Relaxed structures: AlBNP

In AlBNP, every P atom was replaced by As or Sb. Each began in the structure of AlBNP, and the atoms and the lattice relaxed within its symmetry.

AlBNP (R3m), relaxed in r2SCAN (VASP):
{"group": "R3m", "cell": {"a": 3.161, "c": 15.893}, "sites": [["Al", "3a", 0, 0, 0.4848], ["B", "3a", 0, 0, 0.0147], ["N", "3a", 0, 0, 0.1156], ["P", "3a", 0, 0, 0.6349]]}

AlBNAs (R3m), relaxed in PBE+D3(BJ) (CP2K):
{"group": "R3m", "cell": {"a": 3.247, "c": 16.238}, "sites": [["Al", "3a", 0, 0, 0.4822], ["As", "3a", 0, 0, 0.6341], ["B", "3a", 0, 0, 0.018], ["N", "3a", 0, 0, 0.1157]]}

AlBNSb (R3m), relaxed in PBE+D3(BJ) (CP2K):
{"group": "R3m", "cell": {"a": 3.411, "c": 17.262}, "sites": [["Al", "3a", 0, 0, 0.5233], ["B", "3a", 0, 0, 0.9751], ["N", "3a", 0, 0, 0.8838], ["Sb", "3a", 0, 0, 0.3677]]}

AlBNAs (R3m), held on the lattice of AlBNP, relaxed in PBEsol (VASP):
{"group": "R3m", "cell": {"a": 3.159, "c": 15.893}, "sites": [["Al", "3a", 0, 0, 0.4824], ["As", "3a", 0, 0, 0.6332], ["B", "3a", 0, 0, 0.0181], ["N", "3a", 0, 0, 0.1162]]}

AlBNAs (R3m), held on the lattice of AlBNP, relaxed in PBE+D3(BJ) (CP2K):
{"group": "R3m", "cell": {"a": 3.153, "c": 15.855}, "sites": [["Al", "3a", 0, 0, 0.4825], ["As", "3a", 0, 0, 0.6331], ["B", "3a", 0, 0, 0.0179], ["N", "3a", 0, 0, 0.1165]]}
